Relaxed structures: Ti4C3As

The amount of B in Ti4C3As was varied, by putting it in place of one C atom (site 1 of 2) in cells of 48 and 16 atoms. In each cell the atoms and the lattice relaxed.

Ti4C3As (P63/mmc), relaxed in PBEsol (VASP):
{"group": "P6_3/mmc", "cell": {"a": 3.093, "c": 22.006}, "sites": [["As", "2c", "1/3", "2/3", 0.25], ["C", "2a", 0, 0, 0], ["C", "4f", "1/3", "2/3", 0.6131], ["Ti", "4e", 0, 0, 0.162], ["Ti", "4f", "1/3", "2/3", 0.0541]]}

B substituting for C (site 1 of 2) in Ti4C3As (P63/mmc), 5.56% B, relaxed in r2SCAN (VASP):
{"group": "P-31m", "cell": {"a": 5.453, "c": 21.923}, "sites": [["As", "6k", 0, 0.3324, 0.7494], ["B", "1a", 0, 0, 0], ["C", "1b", 0, 0, 0.5], ["C", "2c", "1/3", "2/3", 0], ["C", "2d", "1/3", "2/3", 0.5], ["C", "6k", 0, 0.3334, 0.3854], ["C", "6k", 0, 0.3339, 0.1157], ["Ti", "2e", 0, 0, 0.1638], ["Ti", "2e", 0, 0, 0.3368], ["Ti", "4h", "1/3", "2/3", 0.1649], ["Ti", "4h", "1/3", "2/3", 0.3366], ["Ti", "6k", 0, 0.3334, 0.5545], ["Ti", "6k", 0, 0.3403, 0.9443]]}

B substituting for C (site 1 of 2) in Ti4C3As (P63/mmc), 5.56% B, relaxed in PBEsol (VASP):
{"group": "P-31m", "cell": {"a": 5.373, "c": 21.984}, "sites": [["As", "6k", 0, 0.3324, 0.2505], ["B", "1a", 0, 0, 0], ["C", "1b", 0, 0, 0.5], ["C", "2c", "1/3", "2/3", 0], ["C", "2d", "1/3", "2/3", 0.5], ["C", "6k", 0, 0.3334, 0.6131], ["C", "6k", 0, 0.3337, 0.8859], ["Ti", "2e", 0, 0, 0.1624], ["Ti", "2e", 0, 0, 0.3383], ["Ti", "4h", "1/3", "2/3", 0.1635], ["Ti", "4h", "1/3", "2/3", 0.3382], ["Ti", "6k", 0, 0.3333, 0.4459], ["Ti", "6k", 0, 0.3409, 0.0554]]}

B substituting for C (site 1 of 2) in Ti4C3As (P63/mmc), 16.7% B, relaxed in r2SCAN (VASP):
16
Lattice="3.1547 0 0 -1.5774 2.7321 0 0 0 22.046" pbc="T T T"
B 0 0 0
Ti 0 1.821 1.321
C 1.577 0.911 2.607
Ti 0 0 3.697
As 0 1.821 5.557
Ti 0 0 7.456
C 1.577 0.911 8.511
Ti 0 1.821 9.834
C 0 0 11.023
Ti 1.577 0.911 12.212
C 0 1.821 13.535
Ti 0 0 14.59
As 1.577 0.911 16.489
Ti 0 0 18.349
C 0 1.821 19.439
Ti 1.577 0.911 20.725

B substituting for C (site 1 of 2) in Ti4C3As (P63/mmc), 16.7% B, relaxed in PBEsol (VASP):
16
Lattice="3.1125 0 0 -1.5562 2.6955 0 0 0 22.05" pbc="T T T"
B 0 0 0
Ti 0 1.797 1.324
C 1.556 0.899 2.579
Ti 0 0 3.675
As 0 1.797 5.56
Ti 0 0 7.484
C 1.556 0.899 8.542
Ti 0 1.797 9.843
C 0 0 11.025
Ti 1.556 0.899 12.207
C 0 1.797 13.508
Ti 0 0 14.566
As 1.556 0.899 16.489
Ti 0 0 18.375
C 0 1.797 19.47
Ti 1.556 0.899 20.726
